Relaxed structures: PdPtTe2

Films of PdPtTe2 with (11-20) faces were cut to different thicknesses. Each has the bulk's composition, and bare surfaces. The in-plane lattice was held at the bulk's, and all atoms relaxed.

The (11-20) surface of PdPtTe2 (R3m), 4.0 Å film, relaxed in PBEsol (Quantum ESPRESSO):
8
Lattice="6.8788 0.0043 0 -2.3177 6.5094 0 0 0 14.9906" pbc="T T F"
Te -0.135 4.603 5.593
Te 3.851 1.464 6.837
Pt 4.819 3.84 7.122
Pd -0.571 6.376 7.408
Pd 0.588 3.122 7.583
Pt 5.978 0.585 7.868
Te 2.692 4.718 8.153
Te 1.023 1.348 9.398

The (11-20) surface of PdPtTe2 (R3m), 6.0 Å film, relaxed in PBEsol (Quantum ESPRESSO):
12
Lattice="6.8788 0.0043 0 -2.3177 6.5094 0 0 0 16.9813" pbc="T T F"
Te 0.616 3.477 6.337
Te 4.259 2.639 6.356
Pt 6.384 1.227 6.979
Pd -1.641 4.966 6.958
Te 1.631 0.626 8.491
Pt 2.686 3.055 8.491
Pd 0.696 4.989 8.491
Te 3.121 5.793 8.491
Pt 6.384 1.227 10.003
Pd -1.641 4.966 10.024
Te 4.259 2.639 10.625
Te 0.616 3.477 10.644

The (11-20) surface of PdPtTe2 (R3m), 8.0 Å film, relaxed in PBEsol (Quantum ESPRESSO):
16
Lattice="6.8788 0.0043 0 -2.3177 6.5094 0 0 0 18.9719" pbc="T T F"
Te 0.369 3.679 6.344
Te 4.093 2.715 6.524
Pd -1.719 5.236 6.558
Pt 6.237 1.252 6.771
Te 1.771 0.729 7.881
Te 2.785 5.792 8.115
Pt 4.61 3.959 8.794
Pd 0.099 2.692 8.892
Pd -1.06 5.947 10.08
Pt 5.768 0.705 10.178
Te 3.944 2.538 10.857
Te 0.612 3.983 11.091
Pt 5.078 4.507 12.201
Pd -0.56 1.982 12.414
Te 2.934 5.97 12.448
Te 1.528 0.424 12.628
